Relaxed structures: LiZnP

In LiZnP, every Zn atom was replaced by Mg or Cd. Each began in the structure of LiZnP, and the atoms and the lattice relaxed within its symmetry.

LiZnP (F-43m), relaxed in PBEsol (GPAW):
{"group": "F-43m", "cell": {"a": 5.686}, "sites": [["Li", "4d", 0.25, 0.25, 0.75], ["P", "4a", 0, 0, 0], ["Zn", "4c", 0.25, 0.25, 0.25]]}

LiZnP (F-43m), relaxed in WC (Quantum ESPRESSO):
{"group": "F-43m", "cell": {"a": 5.691}, "sites": [["Li", "4d", 0.25, 0.25, 0.75], ["P", "4a", 0, 0, 0], ["Zn", "4c", 0.25, 0.25, 0.25]]}

LiZnP (F-43m), relaxed in rSCAN (VASP):
{"group": "F-43m", "cell": {"a": 5.697}, "sites": [["Li", "4d", 0.25, 0.25, 0.75], ["P", "4a", 0, 0, 0], ["Zn", "4c", 0.25, 0.25, 0.25]]}

LiZnP (F-43m), relaxed in optB88-vdW (CP2K):
{"group": "F-43m", "cell": {"a": 5.784}, "sites": [["Li", "4d", 0.25, 0.25, 0.75], ["P", "4a", 0, 0, 0], ["Zn", "4c", 0.25, 0.25, 0.25]]}

LiMgP (F-43m), relaxed in PBEsol (GPAW):
{"group": "F-43m", "cell": {"a": 5.98}, "sites": [["Li", "4d", 0.25, 0.25, 0.75], ["Mg", "4c", 0.25, 0.25, 0.25], ["P", "4a", 0, 0, 0]]}

LiMgP (F-43m), relaxed in WC (Quantum ESPRESSO):
{"group": "F-43m", "cell": {"a": 5.998}, "sites": [["Li", "4d", 0.25, 0.25, 0.75], ["Mg", "4c", 0.25, 0.25, 0.25], ["P", "4a", 0, 0, 0]]}

LiMgP (F-43m), relaxed in rSCAN (VASP):
{"group": "F-43m", "cell": {"a": 5.972}, "sites": [["Li", "4d", 0.25, 0.25, 0.75], ["Mg", "4c", 0.25, 0.25, 0.25], ["P", "4a", 0, 0, 0]]}

LiMgP (F-43m), relaxed in optB88-vdW (CP2K):
{"group": "F-43m", "cell": {"a": 6.026}, "sites": [["Li", "4d", 0.25, 0.25, 0.75], ["Mg", "4c", 0.25, 0.25, 0.25], ["P", "4a", 0, 0, 0]]}

LiCdP (F-43m), relaxed in PBEsol (GPAW):
{"group": "F-43m", "cell": {"a": 6.04}, "sites": [["Cd", "4c", 0.25, 0.25, 0.25], ["Li", "4d", 0.25, 0.25, 0.75], ["P", "4a", 0, 0, 0]]}

LiCdP (F-43m), relaxed in WC (Quantum ESPRESSO):
{"group": "F-43m", "cell": {"a": 6.053}, "sites": [["Cd", "4c", 0.25, 0.25, 0.25], ["Li", "4d", 0.25, 0.25, 0.75], ["P", "4a", 0, 0, 0]]}

LiCdP (F-43m), relaxed in rSCAN (VASP):
{"group": "F-43m", "cell": {"a": 6.093}, "sites": [["Cd", "4c", 0.25, 0.25, 0.25], ["Li", "4d", 0.25, 0.25, 0.75], ["P", "4a", 0, 0, 0]]}

LiCdP (F-43m), relaxed in optB88-vdW (CP2K):
{"group": "F-43m", "cell": {"a": 6.17}, "sites": [["Cd", "4c", 0.25, 0.25, 0.25], ["Li", "4d", 0.25, 0.25, 0.75], ["P", "4a", 0, 0, 0]]}

LiCdP (F-43m), held on the lattice of LiZnP, relaxed in PBEsol (GPAW):
{"group": "F-43m", "cell": {"a": 5.686}, "sites": [["Cd", "4c", 0.25, 0.25, 0.25], ["Li", "4d", 0.25, 0.25, 0.75], ["P", "4a", 0, 0, 0]]}

LiCdP (F-43m), held on the lattice of LiZnP, relaxed in WC (Quantum ESPRESSO):
{"group": "F-43m", "cell": {"a": 5.691}, "sites": [["Cd", "4c", 0.25, 0.25, 0.25], ["Li", "4d", 0.25, 0.25, 0.75], ["P", "4a", 0, 0, 0]]}

LiCdP (F-43m), held on the lattice of LiZnP, relaxed in rSCAN (VASP):
{"group": "F-43m", "cell": {"a": 5.697}, "sites": [["Cd", "4c", 0.25, 0.25, 0.25], ["Li", "4d", 0.25, 0.25, 0.75], ["P", "4a", 0, 0, 0]]}

LiCdP (F-43m), held on the lattice of LiZnP, relaxed in optB88-vdW (CP2K):
{"group": "F-43m", "cell": {"a": 5.784}, "sites": [["Cd", "4c", 0.25, 0.25, 0.25], ["Li", "4d", 0.25, 0.25, 0.75], ["P", "4a", 0, 0, 0]]}
